Relaxed structures: Cr8Al

A uniaxial stress strained Cr8Al along [001]. Positive strain is tensile. The atoms and the rest of the lattice relaxed, so that the only stress is the imposed one.

Cr8Al (I4/mmm), relaxed in r2SCAN (VASP):
{"group": "I4/mmm", "cell": {"a": 8.566, "c": 2.829}, "sites": [["Al", "2a", 0, 0, 0], ["Cr", "8h", 0.1743, 0.1743, 0.5], ["Cr", "8i", 0, 0.332, 0]]}

Cr8Al (I4/mmm), -1% uniaxial strain along [001], relaxed in r2SCAN (VASP):
{"group": "I4/mmm", "cell": {"a": 8.585, "c": 2.801}, "sites": [["Al", "2a", 0, 0, 0], ["Cr", "8h", 0.1744, 0.1744, 0.5], ["Cr", "8i", 0, 0.332, 0]]}

Cr8Al (I4/mmm), -1% uniaxial strain along [001], relaxed in PBEsol (VASP):
{"group": "I4/mmm", "cell": {"a": 8.559, "c": 2.793}, "sites": [["Al", "2a", 0, 0, 0], ["Cr", "8h", 0.1737, 0.1737, 0.5], ["Cr", "8i", 0, 0.3318, 0]]}

Cr8Al (I4/mmm), -0.5% uniaxial strain along [001], relaxed in r2SCAN (VASP):
{"group": "I4/mmm", "cell": {"a": 8.575, "c": 2.815}, "sites": [["Al", "2a", 0, 0, 0], ["Cr", "8h", 0.1743, 0.1743, 0.5], ["Cr", "8i", 0, 0.332, 0]]}

Cr8Al (I4/mmm), -0.5% uniaxial strain along [001], relaxed in PBEsol (VASP):
{"group": "I4/mmm", "cell": {"a": 8.548, "c": 2.807}, "sites": [["Al", "2a", 0, 0, 0], ["Cr", "8h", 0.1737, 0.1737, 0.5], ["Cr", "8i", 0, 0.3318, 0]]}

Cr8Al (I4/mmm), +0.5% uniaxial strain along [001], relaxed in r2SCAN (VASP):
{"group": "I4/mmm", "cell": {"a": 8.556, "c": 2.843}, "sites": [["Al", "2a", 0, 0, 0], ["Cr", "8h", 0.1743, 0.1743, 0.5], ["Cr", "8i", 0, 0.332, 0]]}

Cr8Al (I4/mmm), +0.5% uniaxial strain along [001], relaxed in PBEsol (VASP):
{"group": "I4/mmm", "cell": {"a": 8.528, "c": 2.836}, "sites": [["Al", "2a", 0, 0, 0], ["Cr", "8h", 0.1736, 0.1736, 0.5], ["Cr", "8i", 0, 0.3318, 0]]}

Cr8Al (I4/mmm), +1% uniaxial strain along [001], relaxed in r2SCAN (VASP):
{"group": "I4/mmm", "cell": {"a": 8.546, "c": 2.858}, "sites": [["Al", "2a", 0, 0, 0], ["Cr", "8h", 0.1743, 0.1743, 0.5], ["Cr", "8i", 0, 0.332, 0]]}

Cr8Al (I4/mmm), +1% uniaxial strain along [001], relaxed in PBEsol (VASP):
{"group": "I4/mmm", "cell": {"a": 8.518, "c": 2.85}, "sites": [["Al", "2a", 0, 0, 0], ["Cr", "8h", 0.1736, 0.1736, 0.5], ["Cr", "8i", 0, 0.3318, 0]]}

Cr8Al (I4/mmm), +1% uniaxial strain along [001], other dimensions held, relaxed in r2SCAN (VASP):
{"group": "I4/mmm", "cell": {"a": 8.566, "c": 2.858}, "sites": [["Al", "2a", 0, 0, 0], ["Cr", "8h", 0.1744, 0.1744, 0.5], ["Cr", "8i", 0, 0.3321, 0]]}

Cr8Al (I4/mmm), +1% uniaxial strain along [001], other dimensions held, relaxed in PBEsol (VASP):
{"group": "I4/mmm", "cell": {"a": 8.538, "c": 2.85}, "sites": [["Al", "2a", 0, 0, 0], ["Cr", "8h", 0.1737, 0.1737, 0.5], ["Cr", "8i", 0, 0.3318, 0]]}
